Relaxed structures: Au4In2Sb

One point defect at a time was put into Au4In2Sb: In vacancy (8-fold site); In vacancy (6-fold site); Au vacancy (7-fold site). The perfect cell has 28 atoms. Its lattice was held, and the atoms relaxed.

A neutral In vacancy (8-fold site) in Au4In2Sb (P21/m), 28-atom cell, relaxed in r2SCAN:
27
Lattice="6.4923 5.5958 0.0383 6.4923 -5.5958 0.0383 -4.1185 0 -8.4238" pbc="T T T"
Au 3.743 -4.203 -7.915
Au 3.743 1.406 -7.915
In 3.464 4.197 -7.558
Au 6.048 -2.772 -6.81
Au -0.502 -0.006 -6.795
Au 6.048 -0.026 -6.81
Au 5.99 2.803 -6.757
In 2.016 1.377 -5.726
In 8.508 1.421 -5.688
Au 1.574 -1.399 -5.518
Au 8.055 -1.399 -5.267
Sb 5.089 -4.127 -4.563
Sb 5.089 1.329 -4.563
Sb 3.74 -1.399 -3.946
Sb 3.796 4.197 -3.757
Au 7.287 1.316 -2.989
Au 0.795 1.482 -3.027
In 0.377 -1.399 -2.758
In 6.975 -1.399 -2.292
Au 2.798 -2.812 -1.685
Au 2.798 0.014 -1.685
Au 2.87 2.77 -1.485
Au 9.363 0.028 -1.447
In 5.378 -4.158 -0.732
In 5.378 1.36 -0.732
Au 5.147 4.197 -0.462
Au 5.014 -1.399 -0.374

A neutral In vacancy (8-fold site) in Au4In2Sb (P21/m), 28-atom cell, relaxed in PBEsol:
27
Lattice="6.5499 5.5889 -0.036 6.5499 -5.5889 -0.036 -4.0611 0 -8.0147" pbc="T T T"
Au 3.825 -4.166 -7.616
Au 3.825 1.372 -7.616
In 3.566 4.192 -7.239
Au 6.135 -2.765 -6.608
Au -0.481 0.001 -6.553
Au 6.135 -0.03 -6.608
Au 6.068 2.793 -6.589
In 2.044 1.38 -5.492
In 8.594 1.414 -5.528
Au 1.628 -1.397 -5.372
Au 8.108 -1.397 -5.109
Sb 5.173 -4.141 -4.39
Sb 5.173 1.347 -4.39
Sb 3.81 -1.397 -3.819
Sb 3.902 4.192 -3.698
Au 7.436 1.336 -2.902
Au 0.886 1.458 -2.866
In 0.486 -1.397 -2.668
In 7.095 -1.397 -2.302
Au 2.898 -2.798 -1.556
Au 2.898 0.004 -1.556
Au 9.491 0.021 -1.48
Au 2.942 2.774 -1.444
In 5.418 -4.153 -0.808
In 5.418 1.359 -0.808
Au 5.221 4.192 -0.524
Au 5.188 -1.397 -0.357

A neutral In vacancy (6-fold site) in Au4In2Sb (P21/m), 28-atom cell, relaxed in r2SCAN:
27
Lattice="6.4923 5.5958 0.0383 6.4923 -5.5958 0.0383 -4.1185 0 -8.4238" pbc="T T T"
Au 3.757 -4.22 -7.848
In 3.446 -1.399 -7.843
Au 3.757 1.423 -7.848
In 3.509 4.197 -7.599
Au 6.097 -2.787 -6.818
Au 6.097 -0.011 -6.818
Au -0.452 -0.02 -6.713
Au 6.041 2.818 -6.675
In 2.034 1.413 -5.629
In 8.527 1.385 -5.591
Au 1.638 -1.399 -5.406
Au 8.058 -1.399 -5.335
Sb 5.125 -4.074 -4.533
Sb 5.125 1.276 -4.533
Sb 3.808 -1.399 -3.828
Sb 3.63 4.197 -3.682
Au 7.295 1.34 -2.961
Au 0.802 1.458 -3
In 0.348 -1.399 -2.781
Au 2.8 -2.82 -1.61
Au 2.8 0.022 -1.61
Au 9.25 0.019 -1.478
Au 2.758 2.779 -1.517
In 5.406 -4.154 -0.79
In 5.406 1.357 -0.79
Au 5.15 4.197 -0.501
Au 4.996 -1.399 -0.425

A neutral In vacancy (6-fold site) in Au4In2Sb (P21/m), 28-atom cell, relaxed in PBEsol:
27
Lattice="6.5499 5.5889 -0.036 6.5499 -5.5889 -0.036 -4.0611 0 -8.0147" pbc="T T T"
Au 3.841 -4.216 -7.577
In 3.631 -1.397 -7.563
Au 3.841 1.421 -7.577
In 3.615 4.192 -7.268
Au 6.167 -2.778 -6.594
Au 6.167 -0.016 -6.594
Au -0.446 -0.007 -6.459
Au 6.104 2.801 -6.495
In 8.6 1.38 -5.455
In 2.05 1.414 -5.419
Au 1.682 -1.397 -5.286
Au 8.147 -1.397 -5.195
Sb 5.19 -4.112 -4.338
Sb 5.19 1.318 -4.338
Sb 3.889 -1.397 -3.767
Sb 3.779 4.192 -3.637
Au 7.427 1.327 -2.86
Au 0.877 1.467 -2.824
In 0.475 -1.397 -2.668
Au 2.898 -2.806 -1.538
Au 2.898 0.012 -1.538
Au 9.438 0.019 -1.505
Au 2.888 2.775 -1.469
In 5.432 -4.147 -0.816
In 5.432 1.353 -0.816
Au 5.225 4.192 -0.548
Au 5.094 -1.397 -0.411

A neutral Au vacancy (7-fold site) in Au4In2Sb (P21/m), 28-atom cell, relaxed in r2SCAN:
27
Lattice="6.4923 5.5958 0.0383 6.4923 -5.5958 0.0383 -4.1185 0 -8.4238" pbc="T T T"
Au 3.735 -4.199 -7.874
Au 3.735 1.401 -7.874
In 3.607 -1.399 -7.779
In 3.586 4.197 -7.551
Au -0.338 -0.03 -6.763
Au 6.094 -2.786 -6.716
Au 6.094 -0.012 -6.716
Au 6.155 2.827 -6.724
In 2.019 -3.973 -5.615
In 2.019 1.175 -5.615
Au 8.143 -1.399 -5.348
Sb 5.104 -4.223 -4.564
Sb 5.104 1.426 -4.564
Sb 3.558 -1.399 -3.962
Sb 3.798 4.197 -3.781
Au 0.773 1.404 -2.981
Au 7.265 1.394 -2.943
In 6.612 -1.399 -2.838
In 0.327 -1.399 -2.657
Au 2.812 -2.806 -1.613
Au 2.812 0.008 -1.613
Au 9.305 0.02 -1.552
Au 2.813 2.778 -1.59
In 5.323 -4.196 -0.714
In 5.323 1.398 -0.714
Au 5.128 -1.399 -0.423
Au 5.142 4.197 -0.363

A neutral Au vacancy (7-fold site) in Au4In2Sb (P21/m), 28-atom cell, relaxed in PBEsol:
27
Lattice="6.5499 5.5889 -0.036 6.5499 -5.5889 -0.036 -4.0611 0 -8.0147" pbc="T T T"
Au 3.829 -4.195 -7.596
Au 3.829 1.4 -7.596
In 3.719 4.192 -7.294
In 3.599 -1.397 -7.228
Au 6.152 -2.791 -6.561
Au 6.152 -0.003 -6.561
Au -0.325 -0.029 -6.499
Au 6.225 2.823 -6.535
In 2.031 -4.045 -5.407
In 2.031 1.25 -5.407
Au 8.225 -1.397 -5.289
Sb 5.176 -4.213 -4.382
Sb 5.176 1.418 -4.382
Sb 3.792 -1.397 -3.921
Sb 3.854 4.192 -3.68
Au 7.401 1.402 -2.851
Au 0.851 1.393 -2.815
In 6.867 -1.397 -2.723
In 0.429 -1.397 -2.601
Au 2.921 -2.796 -1.585
Au 2.921 0.001 -1.585
Au 9.432 0.007 -1.519
Au 2.882 2.788 -1.483
In 5.372 -4.191 -0.777
In 5.372 1.397 -0.777
Au 5.191 -1.397 -0.464
Au 5.224 4.192 -0.424
